Relaxed structures: Au5Ag

In Au5Ag, one Ag atom in 6 was replaced by Mg, Cu or Pd. All runs used one cell of 36 atoms, in which the atoms and the lattice relaxed.

Au5Ag (Cmmm), relaxed in r2SCAN:
{"group": "Cmmm", "cell": {"a": 4.162, "b": 12.578, "c": 4.006}, "sites": [["Ag", "2a", 0, 0, 0], ["Au", "2c", 0, 0.5, 0.5], ["Au", "4i", 0, 0.3347, 0], ["Au", "4j", 0, 0.1665, 0.5]]}

Au5Ag (Cmmm), relaxed in PBEsol:
{"group": "Cmmm", "cell": {"a": 4.118, "b": 12.397, "c": 3.979}, "sites": [["Ag", "2a", 0, 0, 0], ["Au", "2c", 0, 0.5, 0.5], ["Au", "4i", 0, 0.3344, 0], ["Au", "4j", 0, 0.1664, 0.5]]}

Au5Ag (Cmmm), relaxed in HSE06:
{"group": "Cmmm", "cell": {"a": 4.168, "b": 12.565, "c": 4.021}, "sites": [["Ag", "2a", 0, 0, 0], ["Au", "2c", 0, 0.5, 0.5], ["Au", "4i", 0, 0.3343, 0], ["Au", "4j", 0, 0.1668, 0.5]]}

Mg substituting for Ag in Au5Ag (Cmmm), 1 in 6, relaxed in r2SCAN:
{"group": "Cmmm", "cell": {"a": 12.321, "b": 12.639, "c": 8.073}, "sites": [["Ag", "2d", 0, 0, 0.5], ["Ag", "4g", 0.1662, 0.5, 0], ["Ag", "4h", 0.1667, 0.5, 0.5], ["Au", "4i", 0, 0.3347, 0], ["Au", "4j", 0, 0.335, 0.5], ["Au", "4l", 0, 0.5, 0.2499], ["Au", "8n", 0, 0.165, 0.2484], ["Au", "8o", 0.1655, 0, 0.2483], ["Au", "8p", 0.1659, 0.1637, 0], ["Au", "8q", 0.1667, 0.1651, 0.5], ["Au", "16r", 0.1666, 0.3333, 0.2502], ["Mg", "2a", 0, 0, 0]]}

Mg substituting for Ag in Au5Ag (Cmmm), 1 in 6, relaxed in PBEsol:
{"group": "Cmmm", "cell": {"a": 12.267, "b": 12.434, "c": 7.994}, "sites": [["Ag", "2d", 0, 0, 0.5], ["Ag", "4g", 0.1665, 0.5, 0], ["Ag", "4h", 0.1663, 0.5, 0.5], ["Au", "4i", 0, 0.3344, 0], ["Au", "4j", 0, 0.335, 0.5], ["Au", "4l", 0, 0.5, 0.2493], ["Au", "8n", 0, 0.1655, 0.2491], ["Au", "8o", 0.1659, 0, 0.2491], ["Au", "8p", 0.1659, 0.1645, 0], ["Au", "8q", 0.1666, 0.1655, 0.5], ["Au", "16r", 0.1667, 0.3334, 0.2502], ["Mg", "2a", 0, 0, 0]]}

Mg substituting for Ag in Au5Ag (Cmmm), 1 in 6, relaxed in HSE06:
{"group": "Cmmm", "cell": {"a": 12.354, "b": 12.642, "c": 8.083}, "sites": [["Ag", "2d", 0, 0, 0.5], ["Ag", "4g", 0.1663, 0.5, 0], ["Ag", "4h", 0.1668, 0.5, 0.5], ["Au", "4i", 0, 0.3343, 0], ["Au", "4j", 0, 0.3346, 0.5], ["Au", "4l", 0, 0.5, 0.2498], ["Au", "8n", 0, 0.1654, 0.2484], ["Au", "8o", 0.1654, 0, 0.2482], ["Au", "8p", 0.166, 0.1644, 0], ["Au", "8q", 0.1666, 0.1654, 0.5], ["Au", "16r", 0.1666, 0.3331, 0.2503], ["Mg", "2a", 0, 0, 0]]}

Cu substituting for Ag in Au5Ag (Cmmm), 1 in 6, relaxed in r2SCAN:
{"group": "Cmmm", "cell": {"a": 12.456, "b": 12.552, "c": 7.985}, "sites": [["Ag", "2d", 0, 0, 0.5], ["Ag", "4g", 0.1658, 0.5, 0], ["Ag", "4h", 0.169, 0.5, 0.5], ["Au", "4i", 0, 0.3354, 0], ["Au", "4j", 0, 0.3327, 0.5], ["Au", "4l", 0, 0.5, 0.2528], ["Au", "8n", 0, 0.1633, 0.2445], ["Au", "8o", 0.1634, 0, 0.2447], ["Au", "8p", 0.1659, 0.1642, 0], ["Au", "8q", 0.1657, 0.1645, 0.5], ["Au", "16r", 0.1668, 0.3333, 0.2503], ["Cu", "2a", 0, 0, 0]]}

Cu substituting for Ag in Au5Ag (Cmmm), 1 in 6, relaxed in PBEsol:
{"group": "Cmmm", "cell": {"a": 12.328, "b": 12.373, "c": 7.932}, "sites": [["Ag", "2d", 0, 0, 0.5], ["Ag", "4g", 0.166, 0.5, 0], ["Ag", "4h", 0.1686, 0.5, 0.5], ["Au", "4i", 0, 0.3351, 0], ["Au", "4j", 0, 0.3326, 0.5], ["Au", "4l", 0, 0.5, 0.2525], ["Au", "8n", 0, 0.1636, 0.2451], ["Au", "8o", 0.1638, 0, 0.2453], ["Au", "8p", 0.1657, 0.1645, 0], ["Au", "8q", 0.1658, 0.1648, 0.5], ["Au", "16r", 0.1669, 0.3334, 0.2502], ["Cu", "2a", 0, 0, 0]]}

Cu substituting for Ag in Au5Ag (Cmmm), 1 in 6, relaxed in HSE06:
{"group": "Cmmm", "cell": {"a": 12.482, "b": 12.536, "c": 8.014}, "sites": [["Ag", "2d", 0, 0, 0.5], ["Ag", "4g", 0.1661, 0.5, 0], ["Ag", "4h", 0.1684, 0.5, 0.5], ["Au", "4i", 0, 0.3347, 0], ["Au", "4j", 0, 0.3327, 0.5], ["Au", "4l", 0, 0.5, 0.2521], ["Au", "8n", 0, 0.164, 0.2454], ["Au", "8o", 0.1638, 0, 0.2454], ["Au", "8p", 0.1657, 0.1645, 0], ["Au", "8q", 0.1659, 0.165, 0.5], ["Au", "16r", 0.1669, 0.333, 0.2501], ["Cu", "2a", 0, 0, 0]]}

Pd substituting for Ag in Au5Ag (Cmmm), 1 in 6, relaxed in r2SCAN:
{"group": "Cmmm", "cell": {"a": 12.45, "b": 12.484, "c": 8.067}, "sites": [["Ag", "2d", 0, 0, 0.5], ["Ag", "4g", 0.1663, 0.5, 0], ["Ag", "4h", 0.1679, 0.5, 0.5], ["Au", "4i", 0, 0.3356, 0], ["Au", "4j", 0, 0.3332, 0.5], ["Au", "4l", 0, 0.5, 0.2522], ["Au", "8n", 0, 0.1655, 0.2478], ["Au", "8o", 0.1656, 0, 0.248], ["Au", "8p", 0.1663, 0.165, 0], ["Au", "8q", 0.1664, 0.165, 0.5], ["Au", "16r", 0.1667, 0.3334, 0.2498], ["Pd", "2a", 0, 0, 0]]}

Pd substituting for Ag in Au5Ag (Cmmm), 1 in 6, relaxed in PBEsol:
{"group": "Cmmm", "cell": {"a": 12.299, "b": 12.313, "c": 8.019}, "sites": [["Ag", "2d", 0, 0, 0.5], ["Ag", "4g", 0.1664, 0.5, 0], ["Ag", "4h", 0.1676, 0.5, 0.5], ["Au", "4i", 0, 0.3351, 0], ["Au", "4j", 0, 0.3332, 0.5], ["Au", "4l", 0, 0.5, 0.2516], ["Au", "8n", 0, 0.1655, 0.2482], ["Au", "8o", 0.1658, 0, 0.2483], ["Au", "8p", 0.1662, 0.1653, 0], ["Au", "8q", 0.1664, 0.1653, 0.5], ["Au", "16r", 0.1668, 0.3336, 0.2498], ["Pd", "2a", 0, 0, 0]]}

Pd substituting for Ag in Au5Ag (Cmmm), 1 in 6, relaxed in HSE06:
{"group": "Cmmm", "cell": {"a": 12.461, "b": 12.479, "c": 8.096}, "sites": [["Ag", "2d", 0, 0, 0.5], ["Ag", "4g", 0.1664, 0.5, 0], ["Ag", "4h", 0.1678, 0.5, 0.5], ["Au", "4i", 0, 0.3349, 0], ["Au", "4j", 0, 0.3329, 0.5], ["Au", "4l", 0, 0.5, 0.2518], ["Au", "8n", 0, 0.1656, 0.2478], ["Au", "8o", 0.1655, 0, 0.2479], ["Au", "8p", 0.1662, 0.1654, 0], ["Au", "8q", 0.1665, 0.1655, 0.5], ["Au", "16r", 0.1667, 0.3332, 0.2498], ["Pd", "2a", 0, 0, 0]]}
